Hexagonal Nb4LiAlC2 from first principles

This crystal was built from Nb4ZnAlC2 (P-6m2) by replacing Zn by Li.

How was it computed?
Structure relaxed by r2SCAN in the program VASP. Also run on that structure: TPSS (Quantum ESPRESSO). Relaxed separately: PBEsol (VASP) and the machine-learned potential PET-OMat-S.

Computing times, on virtual CPUs of a shared Intel Xeon server
Method | k-points | One run
r2SCAN (VASP) | 13×13×3 | not given
PBEsol (VASP) | 13×13×3 | not given
TPSS (Quantum ESPRESSO) | 13×13×3 | 10 min on 8 CPUs
PET-OMat-S | n/a | under 1 s on 1 CPU
PBEsol+DMFT (w2dynamics) | 16×16×4 | not given
One run is the wall time to compute the 8-atom cell from scratch, at fixed geometry with those k-points, plus any analysis of its bands, orbitals and charges, which differs between methods. DMFT's k-points and times are for primitive cells, which can have fewer atoms, and one run covers its bands and all the iterations of its loop.

The formation energy's elemental references include diamond-cubic C. Optical values are for the mean permittivity over polarisations, from direct transitions, broadened by 0.1 eV or more, and lack excitons, local fields and phonons. They have a k-mesh of their own (20×20×4), which can leave them a few per cent off. Free electrons have Gaussian fillings of 0.2 eV here, and an assumed damping of 0.1 eV. In tests on known metals, the reflectance of orange or red light was typically 5 points off, but up to 30 in coloured ones such as copper and gold. In tests on known crystals, the index and extinction at 193 nm were typically 0.1 off, and at times 0.6. The density of states is a broadened average over interpolated bands, and can be 20% or more from the value at the Fermi level itself.

Where are the atoms?
The crystal is hexagonal (P-6m2). Its primitive cell in POSCAR format:
Nb4LiAlC2
1.0
3.1059 0 0
-1.5529 2.6898 0
0 0 14.5871
C Al Li Nb
2 1 1 4
Direct
0.6667 0.3333 0.2596
0.6667 0.3333 0.7404
0.3333 0.6667 0.5
0 0 0
0 0 0.3459
0 0 0.6541
0.3333 0.6667 0.1774
0.3333 0.6667 0.8226

What does the calculation predict?
Formation energy (eV/atom): r2SCAN gives −0.411, PBEsol gives −0.372, PET-OMat-S gives −0.329
Volume per atom (Å³): r2SCAN gives 15.23, PBEsol gives 14.97, PET-OMat-S gives 15.39
Reflectance at 589 nm (%): r2SCAN gives 43.0, PBEsol gives 44.8
Refractive index at 589 nm: r2SCAN gives 2.79, PBEsol gives 3.13
Extinction coefficient at 193 nm: r2SCAN gives 1.98, PBEsol gives 2.01
Bulk modulus (GPa): PET-OMat-S gives 88
Density of states at E_F (states/eV per atom): r2SCAN gives 0.48, PBEsol gives 0.55, TPSS gives 0.54

It has no band gap in r2SCAN, and the states at the Fermi level are mainly Nb d. Dynamical mean-field theory (PBEsol+DMFT in w2dynamics; U = 3 eV and J = 0.48 eV on Nb d) describes the paramagnet at 600 K. Such results depend on U and J. The paramagnet is a Fermi liquid. It has a mass enhancement of 1.1 and no large unscreened d moment.

What is known of its stability?
At 0 K, PET-OMat-S finds no imaginary vibration in a supercell of 32 atoms.